Relaxed structures: LaCo5

In LaCo5, every Co atom was replaced by Ni or Cu. Each began in the structure of LaCo5, and the atoms and the lattice relaxed within its symmetry.

LaCo5 (P6/mmm), spin-polarized, unstable to distortion according to a learned potential, relaxed in r2SCAN (VASP):
{"group": "P6/mmm", "cell": {"a": 5.137, "c": 3.84}, "sites": [["Co", "2c", "1/3", "2/3", 0], ["Co", "3g", 0, 0.5, 0.5], ["La", "1a", 0, 0, 0]]}

LaNi5 (P6/mmm), spin-polarized, relaxed in r2SCAN (VASP):
{"group": "P6/mmm", "cell": {"a": 4.956, "c": 3.944}, "sites": [["La", "1a", 0, 0, 0], ["Ni", "2c", "1/3", "2/3", 0], ["Ni", "3g", 0, 0.5, 0.5]]}

LaCu5 (P6/mmm), held on the lattice of LaCo5, relaxed in r2SCAN (VASP):
{"group": "P6/mmm", "cell": {"a": 5.137, "c": 3.84}, "sites": [["Cu", "2c", "1/3", "2/3", 0], ["Cu", "3g", 0, 0.5, 0.5], ["La", "1a", 0, 0, 0]]}
